Relaxed structures: Sn2TiO4

In Sn2TiO4, one O atom in 16 (next to 1 Sn and 2 Ti) was replaced by Si, Ge or Br. All runs used one cell of 28 atoms, in which the atoms and the lattice relaxed.

Si substituting for O (next to 1 Sn and 2 Ti) in Sn2TiO4 (P42/mbc), 1 in 16, relaxed in HSE06:
28
Lattice="0 0 6.0235 9.1678 0.3937 0 0.3946 8.2408 0" pbc="T T T"
Sn 1.656 1.296 0
O 3.874 1.316 0
Sn 6.231 3.063 0
O 8.473 3.343 0
Si 1.152 5.802 0
Sn 3.786 5.886 0
Sn 7.849 6.943 0
O 5.912 7.532 0
Ti 4.659 0.364 1.541
O 6.261 1.582 1.481
O 1.574 2.786 1.475
O 7.618 5.565 1.509
Ti 9.147 4.281 1.569
O 3.766 7.261 1.574
Sn 7.609 1.219 3.012
O 3.832 1.297 3.012
Sn 2.921 3.323 3.012
O 8.232 3.376 3.012
O 0.928 4.809 3.012
Sn 6.158 5.556 3.012
Sn 1.894 6.881 3.012
O 6.091 7.721 3.012
O 3.766 7.261 4.45
Ti 4.659 0.364 4.482
O 6.261 1.582 4.543
O 1.574 2.786 4.549
Ti 9.147 4.281 4.455
O 7.618 5.565 4.514

Si substituting for O (next to 1 Sn and 2 Ti) in Sn2TiO4 (P42/mbc), 1 in 16, relaxed in PBEsol:
28
Lattice="0 0 6.0189 9.2491 0.3015 0 0.3279 7.9042 0" pbc="T T T"
Sn 1.668 1.177 0
O 3.888 1.26 0
Sn 6.332 2.988 0
O 8.563 3.085 0
Sn 3.742 5.481 0
Si 1.112 5.652 0
Sn 7.837 6.709 0
O 5.803 7.092 0
Ti 4.684 0.314 1.531
O 6.292 1.472 1.467
O 1.576 2.678 1.467
O 7.646 5.28 1.5
Ti 9.207 4.053 1.571
O 3.728 6.833 1.614
Sn 7.633 0.993 3.009
O 3.832 1.223 3.009
O 8.294 3.159 3.009
Sn 2.922 3.251 3.009
O 0.947 4.704 3.009
Sn 6.174 5.183 3.009
Sn 1.913 6.727 3.009
O 6.072 7.334 3.009
Ti 9.207 4.053 4.448
O 3.728 6.833 4.405
Ti 4.684 0.314 4.488
O 7.646 5.28 4.519
O 6.292 1.472 4.551
O 1.576 2.678 4.552

Si substituting for O (next to 1 Sn and 2 Ti) in Sn2TiO4 (P42/mbc), 1 in 16, relaxed in r2SCAN:
28
Lattice="0 0 6.0297 9.2041 0.3259 0 0.3396 8.1364 0" pbc="T T T"
Sn 1.633 1.243 0
O 3.848 1.253 0
Sn 6.262 3.034 0
O 8.483 3.237 0
Sn 3.735 5.7 0
Si 1.116 5.77 0
Sn 7.833 6.866 0
O 5.851 7.366 0
Ti 4.667 0.317 1.539
O 6.247 1.545 1.481
O 1.555 2.73 1.474
O 7.634 5.477 1.513
Ti 9.173 4.192 1.567
O 3.737 7.053 1.602
O 3.793 1.215 3.015
Sn 7.611 1.153 3.015
Sn 2.908 3.258 3.015
O 8.229 3.308 3.015
O 0.977 4.779 3.015
Sn 6.173 5.423 3.015
Sn 1.927 6.84 3.015
O 6.069 7.585 3.015
O 3.737 7.053 4.427
Ti 4.667 0.317 4.491
O 6.247 1.545 4.549
Ti 9.173 4.192 4.462
O 7.634 5.477 4.517
O 1.555 2.73 4.555

Si substituting for O (next to 1 Sn and 2 Ti) in Sn2TiO4 (P42/mbc), 1 in 16, relaxed in r2SCAN+D3(BJ)-ATM:
28
Lattice="0 0 6.0151 9.2006 0.3008 0 0.3219 8.0197 0" pbc="T T T"
Sn 1.634 1.214 0
O 3.844 1.238 0
Sn 6.265 2.998 0
O 8.482 3.157 0
Sn 3.703 5.563 0
Si 1.093 5.721 0
Sn 7.81 6.78 0
O 5.816 7.228 0
Ti 4.662 0.296 1.533
O 6.246 1.508 1.476
O 1.558 2.697 1.472
O 7.617 5.386 1.509
Ti 9.168 4.123 1.561
O 3.717 6.915 1.603
Sn 7.608 1.093 3.008
O 3.783 1.195 3.008
Sn 2.913 3.232 3.008
O 8.224 3.237 3.008
O 0.973 4.743 3.008
Sn 6.156 5.291 3.008
Sn 1.914 6.783 3.008
O 6.042 7.447 3.008
O 3.717 6.915 4.412
Ti 4.662 0.296 4.482
O 6.246 1.508 4.539
O 1.558 2.697 4.543
Ti 9.168 4.123 4.454
O 7.617 5.386 4.506

Ge substituting for O (next to 1 Sn and 2 Ti) in Sn2TiO4 (P42/mbc), 1 in 16, relaxed in HSE06:
28
Lattice="0 0 6.0276 9.2024 0.4605 0 0.4474 8.265 0" pbc="T T T"
Sn 1.682 1.313 0
O 3.906 1.379 0
Sn 6.28 3.101 0
O 8.512 3.383 0
Ge 1.258 5.752 0
Sn 3.934 5.984 0
Sn 7.921 7.025 0
O 5.963 7.594 0
Ti 4.682 0.429 1.542
O 6.303 1.614 1.478
O 1.588 2.798 1.477
O 7.666 5.623 1.5
Ti 9.167 4.328 1.58
O 3.828 7.361 1.574
Sn 7.643 1.239 3.014
O 3.873 1.375 3.014
Sn 2.909 3.382 3.014
O 8.26 3.406 3.014
O 0.886 4.791 3.014
Sn 6.212 5.634 3.014
Sn 1.983 6.893 3.014
O 6.161 7.793 3.014
Ti 9.167 4.328 4.447
Ti 4.682 0.429 4.485
O 7.666 5.623 4.528
O 3.828 7.361 4.454
O 6.303 1.614 4.55
O 1.588 2.798 4.55

Ge substituting for O (next to 1 Sn and 2 Ti) in Sn2TiO4 (P42/mbc), 1 in 16, relaxed in PBEsol:
28
Lattice="0 0 6.0241 9.3181 0.3617 0 0.3797 7.8809 0" pbc="T T T"
Sn 1.712 1.174 0
O 3.939 1.325 0
Sn 6.415 3.012 0
O 8.644 3.098 0
Sn 3.892 5.535 0
Ge 1.204 5.591 0
Sn 7.928 6.747 0
O 5.874 7.106 0
Ti 4.722 0.376 1.531
O 6.358 1.491 1.464
O 1.598 2.675 1.469
O 7.724 5.299 1.494
Ti 9.268 4.066 1.582
O 3.801 6.895 1.608
Sn 7.686 0.99 3.012
O 3.897 1.305 3.012
O 8.367 3.155 3.012
Sn 2.919 3.295 3.012
O 0.902 4.677 3.012
Sn 6.257 5.211 3.012
Sn 1.972 6.697 3.012
O 6.154 7.353 3.012
Ti 9.268 4.066 4.442
O 3.801 6.895 4.416
Ti 4.722 0.376 4.493
O 7.724 5.299 4.53
O 6.358 1.491 4.56
O 1.598 2.675 4.555

Ge substituting for O (next to 1 Sn and 2 Ti) in Sn2TiO4 (P42/mbc), 1 in 16, relaxed in r2SCAN:
28
Lattice="0 0 6.0351 9.2233 0.3644 0 0.3671 8.1674 0" pbc="T T T"
Sn 1.645 1.26 0
O 3.865 1.292 0
Sn 6.287 3.052 0
O 8.501 3.269 0
Ge 1.192 5.738 0
Sn 3.857 5.782 0
Sn 7.87 6.933 0
O 5.867 7.409 0
Ti 4.675 0.356 1.542
O 6.27 1.561 1.478
O 1.56 2.744 1.477
O 7.665 5.526 1.508
Ti 9.178 4.225 1.577
O 3.769 7.13 1.605
Sn 7.627 1.163 3.018
O 3.814 1.263 3.018
Sn 2.898 3.3 3.018
O 8.238 3.334 3.018
O 0.951 4.778 3.018
Sn 6.208 5.485 3.018
Sn 1.96 6.857 3.018
O 6.107 7.645 3.018
O 3.769 7.13 4.43
Ti 4.675 0.356 4.493
Ti 9.178 4.225 4.458
O 7.665 5.526 4.527
O 6.27 1.561 4.557
O 1.56 2.744 4.559

Ge substituting for O (next to 1 Sn and 2 Ti) in Sn2TiO4 (P42/mbc), 1 in 16, relaxed in r2SCAN+D3(BJ)-ATM:
28
Lattice="0 0 6.0205 9.2409 0.3373 0 0.3509 8.0206 0" pbc="T T T"
Sn 1.653 1.216 0
O 3.871 1.276 0
Sn 6.312 3.014 0
O 8.524 3.172 0
Sn 3.827 5.617 0
Ge 1.17 5.679 0
Sn 7.863 6.825 0
O 5.845 7.241 0
Ti 4.679 0.336 1.535
O 6.282 1.522 1.474
O 1.566 2.698 1.474
O 7.667 5.413 1.504
Ti 9.196 4.136 1.571
O 3.761 6.964 1.605
Sn 7.633 1.089 3.01
O 3.816 1.243 3.01
O 8.259 3.244 3.01
Sn 2.906 3.264 3.01
O 0.945 4.73 3.01
Sn 6.21 5.327 3.01
Sn 1.946 6.774 3.01
O 6.093 7.478 3.01
Ti 9.196 4.136 4.45
O 3.761 6.964 4.415
Ti 4.679 0.336 4.485
O 6.282 1.522 4.547
O 1.566 2.698 4.546
O 7.667 5.413 4.517

Br substituting for O (next to 1 Sn and 2 Ti) in Sn2TiO4 (P42/mbc), 1 in 16, spin-polarized, relaxed in HSE06:
28
Lattice="0 0 6.0129 9.3023 0.1813 0 0.1786 8.1824 0" pbc="T T T"
O 3.807 1.105 0
Sn 1.431 1.296 0
Sn 6.365 2.926 0
O 8.517 3.153 0
Br 1.189 5.623 0
Sn 4.069 5.643 0
Sn 7.804 7.017 0
O 5.624 7.242 0
Ti 4.635 0.235 1.52
O 6.169 1.423 1.474
O 1.455 2.714 1.515
O 7.794 5.507 1.505
O 3.542 6.95 1.571
Ti 9.193 4.105 1.664
O 3.728 1.049 3.006
Sn 7.555 1.003 3.006
Sn 2.84 3.209 3.006
O 8.187 3.164 3.006
O 0.976 4.861 3.006
Sn 6.32 5.394 3.006
Sn 1.975 7.015 3.006
O 5.893 7.525 3.006
Ti 9.193 4.105 4.349
O 3.542 6.95 4.442
Ti 4.635 0.235 4.493
O 6.169 1.423 4.539
O 1.455 2.714 4.497
O 7.794 5.507 4.508

Br substituting for O (next to 1 Sn and 2 Ti) in Sn2TiO4 (P42/mbc), 1 in 16, spin-polarized, relaxed in r2SCAN:
28
Lattice="0 0 6.0189 9.3147 0.1814 0 0.18 8.1281 0" pbc="T T T"
O 3.796 1.119 0
Sn 1.464 1.268 0
Sn 6.386 2.923 0
O 8.535 3.111 0
Br 1.181 5.596 0
Sn 4.057 5.57 0
Sn 7.8 7 0
O 5.623 7.176 0
Ti 4.632 0.229 1.523
O 6.174 1.425 1.476
O 1.474 2.698 1.515
O 7.808 5.483 1.503
O 3.535 6.885 1.575
Ti 9.221 4.084 1.653
O 3.709 1.05 3.009
Sn 7.57 1.001 3.009
Sn 2.866 3.189 3.009
O 8.196 3.151 3.009
O 1 4.851 3.009
Sn 6.335 5.342 3.009
Sn 1.955 6.965 3.009
O 5.898 7.468 3.009
Ti 9.221 4.084 4.366
O 3.535 6.885 4.444
Ti 4.632 0.229 4.496
O 6.174 1.425 4.543
O 1.474 2.698 4.504
O 7.808 5.483 4.515

Br substituting for O (next to 1 Sn and 2 Ti) in Sn2TiO4 (P42/mbc), 1 in 16, spin-polarized, relaxed in r2SCAN+D3(BJ)-ATM:
28
Lattice="0 0 5.9954 9.2831 0.1778 0 0.1774 8.0657 0" pbc="T T T"
O 3.78 1.12 0
Sn 1.462 1.253 0
Sn 6.364 2.908 0
O 8.512 3.071 0
Sn 4.03 5.498 0
Br 1.171 5.56 0
Sn 7.772 6.966 0
O 5.598 7.108 0
Ti 4.613 0.22 1.516
O 6.155 1.411 1.471
O 1.481 2.683 1.51
O 7.779 5.445 1.497
Ti 9.195 4.056 1.644
O 3.511 6.821 1.568
O 3.688 1.046 2.998
Sn 7.556 0.979 2.998
O 8.165 3.123 2.998
Sn 2.875 3.176 2.998
O 1.005 4.834 2.998
Sn 6.308 5.277 2.998
Sn 1.928 6.93 2.998
O 5.87 7.398 2.998
Ti 9.195 4.056 4.351
O 3.511 6.821 4.427
Ti 4.613 0.22 4.479
O 6.155 1.411 4.524
O 1.481 2.683 4.485
O 7.779 5.445 4.499
